Relaxed structures: TlS

In TlS, one Tl atom in 16 (10-fold site) was replaced by Zn, Sn or Pb. All runs used one cell of 32 atoms, in which the atoms and the lattice relaxed.

TlS (I4/mcm), relaxed in AM05 (Quantum ESPRESSO):
{"group": "I4/mcm", "cell": {"a": 7.818, "c": 6.844}, "sites": [["S", "8h", 0.1729, 0.3271, 0.5], ["Tl", "4a", 0, 0, 0.25], ["Tl", "4b", 0, 0.5, 0.25]]}

TlS (I4/mcm), relaxed in LDA (SIESTA):
{"group": "I4/mcm", "cell": {"a": 7.579, "c": 6.782}, "sites": [["S", "8h", 0.1814, 0.3186, 0.5], ["Tl", "4a", 0, 0, 0.25], ["Tl", "4b", 0, 0.5, 0.25]]}

Zn substituting for Tl (10-fold site) in TlS (I4/mcm), 1 in 16, relaxed in r2SCAN (our DFT code):
{"group": "I422", "cell": {"a": 11.03, "c": 13.754}, "sites": [["S", "16k", 0.0737, 0.2433, 0.8761], ["S", "16k", 0.0788, 0.2516, 0.3757], ["Tl", "2b", 0, 0, 0.5], ["Tl", "4c", 0, 0.5, 0], ["Tl", "4d", 0, 0.5, 0.25], ["Tl", "4e", 0, 0, 0.2423], ["Tl", "8g", 0.2475, 0.2475, 0], ["Tl", "8j", 0.2481, 0.2519, 0.75], ["Zn", "2a", 0, 0, 0]]}

Zn substituting for Tl (10-fold site) in TlS (I4/mcm), 1 in 16, relaxed in PBEsol (our DFT code):
{"group": "I422", "cell": {"a": 10.766, "c": 13.579}, "sites": [["S", "16k", 0.0679, 0.2408, 0.8776], ["S", "16k", 0.074, 0.2509, 0.3748], ["Tl", "2b", 0, 0, 0.5], ["Tl", "4c", 0, 0.5, 0], ["Tl", "4d", 0, 0.5, 0.25], ["Tl", "4e", 0, 0, 0.2449], ["Tl", "8g", 0.2482, 0.2482, 0], ["Tl", "8j", 0.2458, 0.2542, 0.75], ["Zn", "2a", 0, 0, 0]]}

Zn substituting for Tl (10-fold site) in TlS (I4/mcm), 1 in 16, relaxed in LDA (SIESTA):
{"group": "I422", "cell": {"a": 10.435, "c": 13.565}, "sites": [["S", "16k", 0.0587, 0.2283, 0.8887], ["S", "16k", 0.061, 0.252, 0.3736], ["Tl", "2b", 0, 0, 0.5], ["Tl", "4c", 0, 0.5, 0], ["Tl", "4d", 0, 0.5, 0.25], ["Tl", "4e", 0, 0, 0.2521], ["Tl", "8g", 0.2443, 0.2443, 0.5], ["Tl", "8j", 0.2418, 0.2582, 0.75], ["Zn", "2a", 0, 0, 0]]}

Sn substituting for Tl (10-fold site) in TlS (I4/mcm), 1 in 16, relaxed in r2SCAN (our DFT code):
{"group": "I422", "cell": {"a": 10.968, "c": 13.861}, "sites": [["S", "16k", 0.0728, 0.2378, 0.8806], ["S", "16k", 0.0738, 0.2518, 0.377], ["Sn", "2a", 0, 0, 0], ["Tl", "2b", 0, 0, 0.5], ["Tl", "4c", 0, 0.5, 0], ["Tl", "4d", 0, 0.5, 0.25], ["Tl", "4e", 0, 0, 0.2578], ["Tl", "8g", 0.248, 0.248, 0.5], ["Tl", "8j", 0.2493, 0.2507, 0.75]]}

Sn substituting for Tl (10-fold site) in TlS (I4/mcm), 1 in 16, relaxed in PBEsol (our DFT code):
{"group": "I422", "cell": {"a": 10.74, "c": 13.679}, "sites": [["S", "16k", 0.0685, 0.2381, 0.8811], ["S", "16k", 0.069, 0.2517, 0.3764], ["Sn", "2a", 0, 0, 0], ["Tl", "2b", 0, 0, 0.5], ["Tl", "4c", 0, 0.5, 0], ["Tl", "4d", 0, 0.5, 0.25], ["Tl", "4e", 0, 0, 0.2575], ["Tl", "8g", 0.2472, 0.2472, 0.5], ["Tl", "8j", 0.2487, 0.2513, 0.75]]}

Sn substituting for Tl (10-fold site) in TlS (I4/mcm), 1 in 16, relaxed in LDA (SIESTA):
{"group": "I422", "cell": {"a": 10.572, "c": 13.632}, "sites": [["S", "16k", 0.0627, 0.2513, 0.3758], ["S", "16k", 0.064, 0.2401, 0.8819], ["Sn", "2a", 0, 0, 0], ["Tl", "2b", 0, 0, 0.5], ["Tl", "4c", 0, 0.5, 0], ["Tl", "4d", 0, 0.5, 0.25], ["Tl", "4e", 0, 0, 0.257], ["Tl", "8g", 0.2455, 0.2455, 0.5], ["Tl", "8j", 0.2486, 0.2514, 0.75]]}

Pb substituting for Tl (10-fold site) in TlS (I4/mcm), 1 in 16, relaxed in r2SCAN (our DFT code):
{"group": "I422", "cell": {"a": 10.989, "c": 13.873}, "sites": [["Pb", "2a", 0, 0, 0], ["S", "16k", 0.0733, 0.2514, 0.377], ["S", "16k", 0.0741, 0.2401, 0.8803], ["Tl", "2b", 0, 0, 0.5], ["Tl", "4c", 0, 0.5, 0], ["Tl", "4d", 0, 0.5, 0.25], ["Tl", "4e", 0, 0, 0.2588], ["Tl", "8g", 0.2471, 0.2471, 0.5], ["Tl", "8j", 0.2498, 0.2502, 0.25]]}

Pb substituting for Tl (10-fold site) in TlS (I4/mcm), 1 in 16, relaxed in PBEsol (our DFT code):
{"group": "I422", "cell": {"a": 10.764, "c": 13.692}, "sites": [["Pb", "2a", 0, 0, 0], ["S", "16k", 0.0686, 0.2513, 0.3765], ["S", "16k", 0.07, 0.241, 0.8805], ["Tl", "2b", 0, 0, 0.5], ["Tl", "4c", 0, 0.5, 0], ["Tl", "4d", 0, 0.5, 0.25], ["Tl", "4e", 0, 0, 0.2584], ["Tl", "8g", 0.2464, 0.2464, 0.5], ["Tl", "8j", 0.2499, 0.2501, 0.75]]}

Pb substituting for Tl (10-fold site) in TlS (I4/mcm), 1 in 16, relaxed in AM05 (Quantum ESPRESSO):
{"group": "I422", "cell": {"a": 10.887, "c": 13.745}, "sites": [["Pb", "2a", 0, 0, 0], ["S", "16k", 0.0716, 0.2514, 0.377], ["S", "16k", 0.0722, 0.24, 0.8801], ["Tl", "2b", 0, 0, 0.5], ["Tl", "4c", 0, 0.5, 0], ["Tl", "4d", 0, 0.5, 0.25], ["Tl", "4e", 0, 0, 0.2586], ["Tl", "8g", 0.2475, 0.2475, 0.5], ["Tl", "8j", 0.2496, 0.2504, 0.25]]}

Pb substituting for Tl (10-fold site) in TlS (I4/mcm), 1 in 16, relaxed in LDA (SIESTA):
{"group": "I422", "cell": {"a": 10.604, "c": 13.64}, "sites": [["Pb", "2a", 0, 0, 0], ["S", "16k", 0.0627, 0.2512, 0.3762], ["S", "16k", 0.0656, 0.2427, 0.881], ["Tl", "2b", 0, 0, 0.5], ["Tl", "4c", 0, 0.5, 0], ["Tl", "4d", 0, 0.5, 0.25], ["Tl", "4e", 0, 0, 0.2575], ["Tl", "8g", 0.2452, 0.2452, 0.5], ["Tl", "8j", 0.2499, 0.2501, 0.25]]}
